Relaxed structures: RbLiCrO4

The amount of F in RbLiCrO4 was varied, by putting it in place of one O atom (5-fold site) in cells of 42 and 14 atoms. In each cell the atoms and the lattice relaxed.

F substituting for O (5-fold site) in RbLiCrO4 (P31c), 4.17% F, spin-polarized, relaxed in r2SCAN:
{"group": "R3", "cell": {"a": 9.323, "c": 27.491}, "sites": [["Cr", "3a", 0, 0, 0.0679], ["Cr", "3a", 0, 0, 0.4013], ["Cr", "3a", 0, 0, 0.7371], ["Cr", "9b", 0.0001, 0.3337, 0.2347], ["F", "3a", 0, 0, 0.6708], ["Li", "3a", 0, 0, 0.2717], ["Li", "3a", 0, 0, 0.6022], ["Li", "3a", 0, 0, 0.9382], ["Li", "9b", 0.0002, 0.3341, 0.4381], ["O", "3a", 0, 0, 0.0081], ["O", "3a", 0, 0, 0.3415], ["O", "9b", 0.0018, 0.3348, 0.1751], ["O", "9b", 0.0885, 0.2299, 0.2538], ["O", "9b", 0.0886, 0.1923, 0.4203], ["O", "9b", 0.089, 0.2296, 0.9199], ["O", "9b", 0.0892, 0.1923, 0.0869], ["O", "9b", 0.0895, 0.2303, 0.5875], ["O", "9b", 0.0918, 0.1977, 0.7529], ["Rb", "9b", 0.0009, 0.6669, 0.8328], ["Rb", "9b", 0.0041, 0.6702, 0.0003]]}

F substituting for O (5-fold site) in RbLiCrO4 (P31c), 4.17% F, spin-polarized, relaxed in PBEsol:
{"group": "R3", "cell": {"a": 9.317, "c": 27.408}, "sites": [["Cr", "3a", 0, 0, 0.2628], ["Cr", "3a", 0, 0, 0.5987], ["Cr", "3a", 0, 0, 0.9321], ["Cr", "9b", 0.0006, 0.3337, 0.0986], ["F", "3a", 0, 0, 0.3291], ["Li", "3a", 0, 0, 0.0623], ["Li", "3a", 0, 0, 0.3983], ["Li", "3a", 0, 0, 0.7287], ["Li", "9b", 0.0006, 0.3337, 0.8954], ["O", "3a", 0, 0, 0.6587], ["O", "3a", 0, 0, 0.9922], ["O", "9b", 0.0006, 0.3315, 0.4918], ["O", "9b", 0.1924, 0.4356, 0.4126], ["O", "9b", 0.1928, 0.0904, 0.5796], ["O", "9b", 0.1929, 0.0904, 0.9131], ["O", "9b", 0.1932, 0.4361, 0.7467], ["O", "9b", 0.1933, 0.4354, 0.079], ["O", "9b", 0.1975, 0.0931, 0.2467], ["Rb", "9b", 0.0003, 0.6611, 0.3331], ["Rb", "9b", 0.0005, 0.6677, 0.8339]]}

F substituting for O (5-fold site) in RbLiCrO4 (P31c), 4.17% F, spin-polarized, relaxed in r2SCAN+rVV10:
{"group": "R3", "cell": {"a": 9.234, "c": 27.355}, "sites": [["Cr", "3a", 0, 0, 0.263], ["Cr", "3a", 0, 0, 0.5987], ["Cr", "3a", 0, 0, 0.9321], ["Cr", "9b", 0.0003, 0.3334, 0.0986], ["F", "3a", 0, 0, 0.3295], ["Li", "3a", 0, 0, 0.0619], ["Li", "3a", 0, 0, 0.398], ["Li", "3a", 0, 0, 0.7285], ["Li", "9b", 0.0003, 0.3334, 0.8953], ["O", "3a", 0, 0, 0.6587], ["O", "3a", 0, 0, 0.9921], ["O", "9b", 0.0001, 0.3316, 0.4919], ["O", "9b", 0.1939, 0.4355, 0.4129], ["O", "9b", 0.1942, 0.0921, 0.5797], ["O", "9b", 0.1942, 0.0924, 0.9131], ["O", "9b", 0.1944, 0.4349, 0.0791], ["O", "9b", 0.1947, 0.4357, 0.7467], ["O", "9b", 0.1997, 0.0945, 0.2472], ["Rb", "9b", 0.0005, 0.6661, 0.5], ["Rb", "9b", 0.0007, 0.6636, 0.3327]]}

F substituting for O (5-fold site) in RbLiCrO4 (P31c), 12.5% F, spin-polarized, relaxed in r2SCAN:
14
Lattice="5.4155 0 0 -2.7078 4.69 0 0 0 9.1235" pbc="T T T"
Li 0 3.127 1.773
O 1.994 0.18 2.156
O 4.263 1.637 2.156
O 1.866 2.873 2.156
Cr 2.708 1.563 2.68
O 2.708 1.563 4.315
Rb 0 0 4.605
Li 2.708 1.563 6.26
O -0.871 1.788 6.756
O 1.595 3.042 6.756
O -0.724 4.55 6.756
Cr 0 3.127 7.189
F 0 3.127 9.013
Rb 0 0 9.089

F substituting for O (5-fold site) in RbLiCrO4 (P31c), 12.5% F, spin-polarized, relaxed in PBEsol:
14
Lattice="5.4121 0 0 -2.706 4.687 0 0 0 9.0957" pbc="T T T"
Li 0 3.125 1.785
O 1.981 0.181 2.145
O 4.265 1.625 2.145
O 1.872 2.881 2.145
Cr 2.706 1.562 2.67
O 2.706 1.562 4.309
Rb 0 0 4.594
Li 2.706 1.562 6.243
O -0.858 1.78 6.727
O 1.593 3.054 6.727
O -0.736 4.54 6.727
Cr 0 3.125 7.168
F 0 3.125 8.985
Rb 0 0 9.072

F substituting for O (5-fold site) in RbLiCrO4 (P31c), 12.5% F, spin-polarized, relaxed in r2SCAN+rVV10:
14
Lattice="5.3662 0 0 -2.6831 4.6473 0 0 0 9.0709" pbc="T T T"
Li 0 3.098 1.768
O 1.949 0.176 2.143
O 4.239 1.6 2.143
O 1.861 2.871 2.143
Cr 2.683 1.549 2.665
O 2.683 1.549 4.299
Rb 0 0 4.561
Li 2.683 1.549 6.229
O -0.853 1.748 6.717
O 1.595 3.035 6.717
O -0.743 4.512 6.717
Cr 0 3.098 7.148
Rb 0 0 9.028
F 0 3.098 8.969
